Rb2SnBrCl5 (I4mm)

Rb2SnBrCl5 was derived from Rb2SnCl6 (Fm-3m) by replacing 16.7% of the Cl by Br in an ordered pattern.

PBE: plane-wave DFT, gave the structure

Computing times, on virtual CPUs of a shared Intel Xeon (Granite Rapids) server
Method | k-points | One run
PBE | 5×5×5 | 85 s on 1 CPU
One run is the wall time to compute the 9-atom cell from scratch, at fixed geometry with those k-points, plus any analysis of its bands, orbitals and charges, which differs between methods.

The formation energy's elemental references include the Br2 molecule.

data_Rb2SnBrCl5
_symmetry_space_group_name_H-M 'I4mm'
_symmetry_Int_Tables_number 107
_cell_length_a 7.47
_cell_length_b 7.47
_cell_length_c 10.532
_cell_angle_alpha 90
_cell_angle_beta 90
_cell_angle_gamma 90
loop_
_atom_site_label
_atom_site_fract_x
_atom_site_fract_y
_atom_site_fract_z
Br1 0 0 0.248
Cl1 0.2654 0.2654 0.4982
Cl2 0 0 0.7634
Rb1 0 0.5 0.2488
Sn1 0 0 0.9981

Sn has 1 Br at 2.63 and 5 Cl at 2.47 to 2.48 Å.

At 0 K, PBE finds a vibration that is very soft or unstable.

Property | PBE
Band gap (eV) | 2.17
Formation energy (eV/atom) | −1.492
Volume per atom (Å³) | 32.65
Harmonic-mean electron mass (m_e) | 0.538
Long-wavelength refractive index | 1.67

In PBE the gap is direct; the valence edge is mainly Br p and Cl p; the conduction edge is mainly Cl p and Sn s.